Relaxed structures: HfZrTi2NbN5

A uniaxial stress strained HfZrTi2NbN5 along [010]. Positive strain is tensile. Indices refer to the conventional cell of the ordered crystal (Imm2). The atoms and the rest of the lattice relaxed, so that the only stress is the imposed one.

HfZrTi2NbN5 (Imm2), -1% uniaxial strain along [010], relaxed in r2SCAN (VASP):
{"group": "Imm2", "cell": {"a": 3.127, "b": 4.378, "c": 15.607}, "sites": [["Hf", "2a", 0, 0, 0.6026], ["N", "2b", 0, 0.5, 0.1993], ["N", "2b", 0, 0.5, 0.3971], ["N", "2b", 0, 0.5, 0.6049], ["N", "2b", 0, 0.5, 0.8004], ["N", "2b", 0, 0.5, 0.9984], ["Nb", "2a", 0, 0, 0.7994], ["Ti", "2a", 0, 0, 0.2056], ["Ti", "2a", 0, 0, 0.3954], ["Zr", "2a", 0, 0, 0.997]]}

HfZrTi2NbN5 (Imm2), -1% uniaxial strain along [010], relaxed in PBEsol (VASP):
{"group": "Imm2", "cell": {"a": 3.101, "b": 4.348, "c": 15.499}, "sites": [["Hf", "2a", 0, 0, 0.6021], ["N", "2b", 0, 0.5, 0.2001], ["N", "2b", 0, 0.5, 0.3967], ["N", "2b", 0, 0.5, 0.6055], ["N", "2b", 0, 0.5, 0.8005], ["N", "2b", 0, 0.5, 0.9973], ["Nb", "2a", 0, 0, 0.7993], ["Ti", "2a", 0, 0, 0.2049], ["Ti", "2a", 0, 0, 0.3961], ["Zr", "2a", 0, 0, 0.9975]]}

HfZrTi2NbN5 (Imm2), +1% uniaxial strain along [010], relaxed in r2SCAN (VASP):
{"group": "Imm2", "cell": {"a": 3.115, "b": 4.466, "c": 15.556}, "sites": [["Hf", "2a", 0, 0, 0.6022], ["N", "2b", 0, 0.5, 0.1992], ["N", "2b", 0, 0.5, 0.3972], ["N", "2b", 0, 0.5, 0.6051], ["N", "2b", 0, 0.5, 0.8004], ["N", "2b", 0, 0.5, 0.9981], ["Nb", "2a", 0, 0, 0.7995], ["Ti", "2a", 0, 0, 0.2055], ["Ti", "2a", 0, 0, 0.3954], ["Zr", "2a", 0, 0, 0.9974]]}

HfZrTi2NbN5 (Imm2), +1% uniaxial strain along [010], relaxed in PBEsol (VASP):
{"group": "Imm2", "cell": {"a": 3.09, "b": 4.436, "c": 15.45}, "sites": [["Hf", "2a", 0, 0, 0.6018], ["N", "2b", 0, 0.5, 0.2001], ["N", "2b", 0, 0.5, 0.3968], ["N", "2b", 0, 0.5, 0.6058], ["N", "2b", 0, 0.5, 0.8004], ["N", "2b", 0, 0.5, 0.997], ["Nb", "2a", 0, 0, 0.7994], ["Ti", "2a", 0, 0, 0.2049], ["Ti", "2a", 0, 0, 0.396], ["Zr", "2a", 0, 0, 0.9978]]}

HfZrTi2NbN5 (Imm2), +2% uniaxial strain along [010], relaxed in r2SCAN (VASP):
{"group": "Imm2", "cell": {"a": 3.11, "b": 4.51, "c": 15.533}, "sites": [["Hf", "2a", 0, 0, 0.602], ["N", "2b", 0, 0.5, 0.1991], ["N", "2b", 0, 0.5, 0.3972], ["N", "2b", 0, 0.5, 0.6052], ["N", "2b", 0, 0.5, 0.8004], ["N", "2b", 0, 0.5, 0.998], ["Nb", "2a", 0, 0, 0.7994], ["Ti", "2a", 0, 0, 0.2055], ["Ti", "2a", 0, 0, 0.3955], ["Zr", "2a", 0, 0, 0.9975]]}

HfZrTi2NbN5 (Imm2), +2% uniaxial strain along [010], relaxed in PBEsol (VASP):
{"group": "Imm2", "cell": {"a": 3.086, "b": 4.48, "c": 15.43}, "sites": [["Hf", "2a", 0, 0, 0.6017], ["N", "2b", 0, 0.5, 0.2001], ["N", "2b", 0, 0.5, 0.3969], ["N", "2b", 0, 0.5, 0.6058], ["N", "2b", 0, 0.5, 0.8004], ["N", "2b", 0, 0.5, 0.9969], ["Nb", "2a", 0, 0, 0.7995], ["Ti", "2a", 0, 0, 0.2049], ["Ti", "2a", 0, 0, 0.3959], ["Zr", "2a", 0, 0, 0.998]]}

HfZrTi2NbN5 (Imm2), +2% uniaxial strain along [010], other dimensions held, relaxed in r2SCAN (VASP):
{"group": "Imm2", "cell": {"a": 3.121, "b": 4.51, "c": 15.58}, "sites": [["Hf", "2a", 0, 0, 0.6022], ["N", "2b", 0, 0.5, 0.1991], ["N", "2b", 0, 0.5, 0.3972], ["N", "2b", 0, 0.5, 0.6051], ["N", "2b", 0, 0.5, 0.8004], ["N", "2b", 0, 0.5, 0.9982], ["Nb", "2a", 0, 0, 0.7995], ["Ti", "2a", 0, 0, 0.2056], ["Ti", "2a", 0, 0, 0.3953], ["Zr", "2a", 0, 0, 0.9974]]}

HfZrTi2NbN5 (Imm2), +2% uniaxial strain along [010], other dimensions held, relaxed in PBEsol (VASP):
{"group": "Imm2", "cell": {"a": 3.095, "b": 4.48, "c": 15.473}, "sites": [["Hf", "2a", 0, 0, 0.6018], ["N", "2b", 0, 0.5, 0.2], ["N", "2b", 0, 0.5, 0.3968], ["N", "2b", 0, 0.5, 0.6057], ["N", "2b", 0, 0.5, 0.8004], ["N", "2b", 0, 0.5, 0.9971], ["Nb", "2a", 0, 0, 0.7994], ["Ti", "2a", 0, 0, 0.205], ["Ti", "2a", 0, 0, 0.3959], ["Zr", "2a", 0, 0, 0.9978]]}
